Crystal record: MgCdZn2Si2O8 (C2/m)

MgCdZn2Si2O8 was derived from MgZnSiO4 (Imma; itself made from Mg2SiO4 by substitution) by replacing 50% of the Mg by Cd in an ordered pattern.

How was it computed?
r2SCAN: meta-GGA DFT (VASP), gave the structure
HSE06: hybrid DFT (VASP), at the r2SCAN geometry
PBEsol: plane-wave DFT (Quantum ESPRESSO), relaxed for itself

Computing times, on virtual CPUs of a shared server
Method | k-points | One run
r2SCAN (VASP) | 6×6×6 | not given
r2SCAN (GPAW) | 6×6×6 | not given
PBEsol (Quantum ESPRESSO) | 6×6×6 | 2.4 min on 8 CPUs
TPSS (Quantum ESPRESSO) | 6×6×6 | 6.9 min on 16 CPUs
HSE06 (VASP) | 3×3×3 | not given
One run is the wall time to compute the 14-atom cell from scratch, at fixed geometry with those k-points, plus any analysis of its bands, orbitals and charges, which differs between methods.

Where are the atoms?
The crystal is monoclinic (C2/m). Its primitive cell in extended XYZ format, in Å:
14
Lattice="2.8852 -2.9355 -4.1032 -2.9826 2.9355 -4.1727 2.9826 2.9355 4.1727" pbc="T T T"
O 2.836 2.935 2.171
O 2.98 0 -1.88
O 1.329 1.586 -4.165
O 4.311 1.349 0.008
O 0.05 0 -6.274
O -0.095 2.935 -2.223
O 1.557 1.349 0.061
O -1.426 1.586 -4.111
Cd 0 2.935 0
Mg -0.049 0 -4.138
Si -1.469 2.935 -3.151
Si 4.355 0 -0.952
Zn 1.443 -1.468 -2.052
Zn 1.443 1.468 -2.052

What does the calculation predict?
Property | Method and value
Band gap (eV) | r2SCAN gives 2.96, HSE06 gives 4.10, PBEsol gives 2.23
Formation energy (eV/atom) | r2SCAN gives −2.318, PBEsol gives −2.123
Volume per atom (Å³) | r2SCAN gives 10.18, PBEsol gives 10.18
Harmonic-mean electron mass (m_e) | r2SCAN gives 0.330, PBEsol gives 0.307

In r2SCAN the gap is direct; the valence edge is mainly O p; the conduction edge is mainly O s and Zn s.

What is known of its stability?
At 0 K, the machine-learned potential MACE-MPA-0 finds no imaginary vibration at the zone centre. Its r2SCAN energy of mixing from MgZnSiO4 and CdZnSiO4 in the Imma structure is +20 meV/atom.